Magnetic moments of SrMnCu8Ga4 (I4/mcm)

The starting structure is that of SrCu9Sn4 (I4/mcm), with the Cu on one of its sites replaced by Mn, and Sn replaced by Ga.

Method
VASP relaxed the atoms and the lattice in PBE, with PBE PAW potentials (Mn_pv, Cu, Ga_d, Sr_sv), a 520 eV cutoff, Gaussian smearing of 0.1 eV and 4×4×4 k-points along the computed cell's own vectors. The spins are collinear and spin–orbit coupling is left out, so no moment has an orbital part. An atom's moment is the part within a sphere round it, so the atoms' moments needn't add up to the cell's. In a test, such moments on V to Ni lay typically 0.2 to 0.4 μB from measured ordered moments. In a test, a search of spin orders like the one below ended with antiparallel spins for three in four known antiferromagnets, and with parallel ones for seven in eight ferromagnets.

Computing times, on virtual CPUs of a shared Intel Xeon server
Method | k-points | Work | Runs | Total CPU time
PBE (VASP) | 4×4×4 | 1 cell of 28 atoms, relaxed | 5 | 5.5 h
A total includes any relaxation, mostly from another method's geometry, and further runs for band edges, spin states, other properties or references, whose cells and meshes can differ.

The PBE formation energy is against the pure elements, each relaxed by the same method, and has no fitted corrections. In a test on known compounds, such values lay typically 0.05 eV per atom from measured enthalpies, and over 0.18 in one case of ten. It doesn't show whether the crystal is stable against other compounds.

Results
Net spin moment of the 28-atom cell: PBE gives 0.00 μB
Formation energy: PBE gives −0.162 eV/atom
Volume: PBE gives 15.22 Å³ per atom

In PBE the state given has antiparallel spins that cancel, and no gap or one of under 0.1 eV. Its spins started with sizes of 4 μB on Mn. The crystal was first relaxed from a start with parallel spins, and one other pattern of signs was then tried at that geometry. That lay 36 meV per atom of Mn below the first state, so it was relaxed in its turn and is the one given. The first had parallel spins, with a net moment of 7.47 μB for this cell. An order that wasn't tried may lie lower. The relaxation kept the symmetry of the atoms and their starting spins. Any distortions of under 0.02 Å were then averaged out.

Structure
The crystal is tetragonal (I4/mcm). Its 28-atom cell in POSCAR format:
SrMnCu8Ga4
1.0
-4.1921 4.1921 6.0623
4.1921 -4.1921 6.0623
4.1921 4.1921 -6.0623
Mn Cu Ga Sr
2 16 8 2
Direct
0 0.5 0.5
0.5 0 0.5
0.4366 0.9366 0.7315
0.205 0.705 0.2685
0.9366 0.205 0.5
0.705 0.4366 0.5
0.5634 0.0634 0.2685
0.795 0.295 0.7315
0.0634 0.795 0.5
0.295 0.5634 0.5
0.063 0.2035 0.2666
0.937 0.7965 0.7334
0.563 0.2965 0.8595
0.437 0.7035 0.1405
0.7965 0.063 0.8595
0.2035 0.937 0.1405
0.7035 0.563 0.2666
0.2965 0.437 0.7334
0.0606 0.5606 0.8645
0.6961 0.1961 0.1355
0.5606 0.6961 0.5
0.1961 0.0606 0.5
0.9394 0.4394 0.1355
0.3039 0.8039 0.8645
0.4394 0.3039 0.5
0.8039 0.9394 0.5
0.75 0.75 0
0.25 0.25 0

Spin moments in μB, in the same order of atoms:
PBE: 3.37 −3.37 −0.02 −0.02 0.02 0.02 −0.02 −0.02 0.02 0.02 0.04 0.04 −0.04 −0.04 −0.04 −0.04 0.04 0.04 −0.02 −0.02 0.02 0.02 −0.02 −0.02 0.02 0.02 0.00 0.00